Relaxed structures: InGa2As3

Films of InGa2As3 with (11-20) faces were cut to different thicknesses. Each has the bulk's composition, and bare surfaces. Indices refer to the conventional cell of the ordered crystal (P3m1). On the cubic axes of the simpler crystal in which Ga and In aren't told apart, (11-20) is of the type {110}. The in-plane lattice was held at the bulk's, and all atoms relaxed.

The (11-20) surface of InGa2As3 (P3m1), 4.2 Å film, relaxed in PBE (GPAW):
12
Lattice="10.2537 0 0 0 7.229 0 0 0 15.0862" pbc="T T F"
As 4.531 6.166 6.11
As 0.876 1.444 6.3
As 7.796 3.769 6.321
In 3.328 1.007 7.24
Ga 6.735 5.839 7.198
Ga 10.059 3.462 7.284
In 3.328 4.622 7.846
Ga 10.059 7.076 7.802
Ga 6.735 2.225 7.888
As 7.796 0.154 8.766
As 0.876 5.059 8.786
As 4.531 2.551 8.976

The (11-20) surface of InGa2As3 (P3m1), 6.3 Å film, relaxed in PBE (GPAW):
18
Lattice="10.2537 0 0 0 7.229 0 0 0 17.1724" pbc="T T F"
As 4.405 5.942 6.131
As 0.687 1.217 6.317
As 7.688 3.616 6.332
In 3.298 1.019 6.778
Ga 6.744 5.842 6.917
Ga 10.073 3.45 6.958
Ga 0.073 0.233 8.586
As 7.783 0.174 8.586
As 4.516 2.546 8.586
Ga 7.042 2.624 8.586
As 0.9 5.031 8.586
In 3.618 5.051 8.586
Ga 10.073 3.45 10.215
Ga 6.744 5.842 10.256
In 3.298 1.019 10.394
As 7.688 3.616 10.841
As 0.687 1.217 10.855
As 4.405 5.942 11.041

The (11-20) surface of InGa2As3 (P3m1), 8.3 Å film, relaxed in PBE (GPAW):
24
Lattice="10.2537 0 0 0 7.229 0 0 0 19.2585" pbc="T T F"
As 4.436 5.968 6.049
As 0.684 1.217 6.319
As 7.674 3.61 6.345
In 3.273 0.959 6.879
Ga 6.716 5.809 7.012
Ga 10.024 3.4 7.079
In 3.528 4.944 8.358
Ga 0.026 0.136 8.487
Ga 6.962 2.527 8.496
As 4.462 2.491 8.647
As 7.76 0.12 8.657
As 0.85 4.964 8.657
As 0.85 1.35 10.601
As 7.76 3.734 10.602
As 4.462 6.105 10.611
Ga 0.026 3.75 10.771
Ga 6.962 6.141 10.763
In 3.528 1.33 10.9
Ga 6.716 2.194 12.247
Ga 10.024 7.015 12.18
In 3.273 4.574 12.379
As 0.684 4.831 12.939
As 7.674 7.225 12.914
As 4.436 2.354 13.21
